Relaxed structures: Cs2NaInI4

Biaxial strain was applied to Cs2NaInI4 in the (001) plane. Positive strain is tensile. Indices refer to the conventional cell of the ordered crystal (P2/m). On the hexagonal axes of the simpler crystal in which Na and In aren't told apart, (001) is of the type {0001}. The atoms and the rest of the lattice relaxed, so that the only stress is the imposed one.

Cs2NaInI4 (P2/m), relaxed in LDA (CP2K):
{"group": "P2/m", "cell": {"a": 8.605, "b": 4.918, "c": 8.613, "beta": 108.98}, "sites": [["Cs", "1a", 0, 0, 0], ["Cs", "1e", 0.5, 0.5, 0], ["I", "2m", 0.2272, 0, 0.7082], ["I", "2n", 0.2516, 0.5, 0.2877], ["In", "1g", 0.5, 0, 0.5], ["Na", "1f", 0, 0.5, 0.5]]}

Cs2NaInI4 (P2/m), +1% biaxial strain in the (001) plane, relaxed in r2SCAN (our DFT code):
{"group": "P2/m", "cell": {"a": 8.88, "b": 5.137, "c": 8.971, "beta": 109.23}, "sites": [["Cs", "1a", 0, 0, 0], ["Cs", "1f", 0, 0.5, 0.5], ["I", "2m", 0.291, 0, 0.7733], ["I", "2n", 0.2878, 0.5, 0.2498], ["In", "1g", 0.5, 0, 0.5], ["Na", "1e", 0.5, 0.5, 0]]}

Cs2NaInI4 (P2/m), +1% biaxial strain in the (001) plane, relaxed in PBEsol (our DFT code):
{"group": "P2/m", "cell": {"a": 8.692, "b": 5.049, "c": 8.816, "beta": 109.34}, "sites": [["Cs", "1a", 0, 0, 0], ["Cs", "1f", 0, 0.5, 0.5], ["I", "2m", 0.2915, 0, 0.772], ["I", "2n", 0.2882, 0.5, 0.2522], ["In", "1g", 0.5, 0, 0.5], ["Na", "1e", 0.5, 0.5, 0]]}

Cs2NaInI4 (P2/m), +1% biaxial strain in the (001) plane, relaxed in LDA (CP2K):
{"group": "P2/m", "cell": {"a": 8.518, "b": 4.966, "c": 8.693, "beta": 109.39}, "sites": [["Cs", "1a", 0, 0, 0], ["Cs", "1f", 0, 0.5, 0.5], ["I", "2m", 0.2921, 0, 0.7726], ["I", "2n", 0.2886, 0.5, 0.252], ["In", "1g", 0.5, 0, 0.5], ["Na", "1e", 0.5, 0.5, 0]]}

Cs2NaInI4 (P2/m), +2% biaxial strain in the (001) plane, relaxed in r2SCAN (our DFT code):
{"group": "P2/m", "cell": {"a": 8.794, "b": 5.188, "c": 9.059, "beta": 109.63}, "sites": [["Cs", "1a", 0, 0, 0], ["Cs", "1f", 0, 0.5, 0.5], ["I", "2m", 0.2909, 0, 0.773], ["I", "2n", 0.2886, 0.5, 0.2501], ["In", "1g", 0.5, 0, 0.5], ["Na", "1e", 0.5, 0.5, 0]]}

Cs2NaInI4 (P2/m), +2% biaxial strain in the (001) plane, relaxed in PBEsol (our DFT code):
{"group": "P2/m", "cell": {"a": 8.602, "b": 5.099, "c": 8.904, "beta": 109.75}, "sites": [["Cs", "1a", 0, 0, 0], ["Cs", "1f", 0, 0.5, 0.5], ["I", "2m", 0.2918, 0, 0.7718], ["I", "2n", 0.289, 0.5, 0.2526], ["In", "1g", 0.5, 0, 0.5], ["Na", "1e", 0.5, 0.5, 0]]}

Cs2NaInI4 (P2/m), +2% biaxial strain in the (001) plane, relaxed in LDA (CP2K):
{"group": "P2/m", "cell": {"a": 8.422, "b": 5.015, "c": 8.779, "beta": 109.82}, "sites": [["Cs", "1a", 0, 0, 0], ["Cs", "1f", 0, 0.5, 0.5], ["I", "2m", 0.2924, 0, 0.7723], ["I", "2n", 0.2895, 0.5, 0.2524], ["In", "1g", 0.5, 0, 0.5], ["Na", "1e", 0.5, 0.5, 0]]}

Cs2NaInI4 (P2/m), +3% biaxial strain in the (001) plane, relaxed in r2SCAN (our DFT code):
{"group": "P2/m", "cell": {"a": 8.706, "b": 5.238, "c": 9.148, "beta": 110.05}, "sites": [["Cs", "1a", 0, 0, 0], ["Cs", "1f", 0, 0.5, 0.5], ["I", "2m", 0.2908, 0, 0.7727], ["I", "2n", 0.2893, 0.5, 0.2506], ["In", "1g", 0.5, 0, 0.5], ["Na", "1e", 0.5, 0.5, 0]]}

Cs2NaInI4 (P2/m), +3% biaxial strain in the (001) plane, relaxed in PBEsol (our DFT code):
{"group": "P2/m", "cell": {"a": 8.509, "b": 5.149, "c": 8.991, "beta": 110.18}, "sites": [["Cs", "1a", 0, 0, 0], ["Cs", "1f", 0, 0.5, 0.5], ["I", "2m", 0.292, 0, 0.7715], ["I", "2n", 0.2899, 0.5, 0.253], ["In", "1g", 0.5, 0, 0.5], ["Na", "1e", 0.5, 0.5, 0]]}

Cs2NaInI4 (P2/m), +3% biaxial strain in the (001) plane, relaxed in LDA (CP2K):
{"group": "P2/m", "cell": {"a": 8.323, "b": 5.064, "c": 8.865, "beta": 110.28}, "sites": [["Cs", "1a", 0, 0, 0], ["Cs", "1f", 0, 0.5, 0.5], ["I", "2m", 0.2925, 0, 0.7721], ["I", "2n", 0.2903, 0.5, 0.2529], ["In", "1g", 0.5, 0, 0.5], ["Na", "1e", 0.5, 0.5, 0]]}

Cs2NaInI4 (P2/m), +3% biaxial strain in the (001) plane, other dimensions held, relaxed in r2SCAN (our DFT code):
{"group": "P2/m", "cell": {"a": 8.994, "b": 5.238, "c": 9.148, "beta": 109.37}, "sites": [["Cs", "1a", 0, 0, 0], ["Cs", "1f", 0, 0.5, 0.5], ["I", "2m", 0.2896, 0, 0.7719], ["I", "2n", 0.2873, 0.5, 0.2506], ["In", "1g", 0.5, 0, 0.5], ["Na", "1e", 0.5, 0.5, 0]]}

Cs2NaInI4 (P2/m), +3% biaxial strain in the (001) plane, other dimensions held, relaxed in PBEsol (our DFT code):
{"group": "P2/m", "cell": {"a": 8.809, "b": 5.149, "c": 8.991, "beta": 109.47}, "sites": [["Cs", "1a", 0, 0, 0], ["Cs", "1f", 0, 0.5, 0.5], ["I", "2m", 0.2904, 0, 0.7704], ["I", "2n", 0.2878, 0.5, 0.2533], ["In", "1g", 0.5, 0, 0.5], ["Na", "1e", 0.5, 0.5, 0]]}

Cs2NaInI4 (P2/m), +3% biaxial strain in the (001) plane, other dimensions held, relaxed in LDA (CP2K):
{"group": "P2/m", "cell": {"a": 8.64, "b": 5.064, "c": 8.865, "beta": 109.52}, "sites": [["Cs", "1a", 0, 0, 0], ["Cs", "1f", 0, 0.5, 0.5], ["I", "2m", 0.2908, 0, 0.7709], ["I", "2n", 0.2879, 0.5, 0.2532], ["In", "1g", 0.5, 0, 0.5], ["Na", "1e", 0.5, 0.5, 0]]}
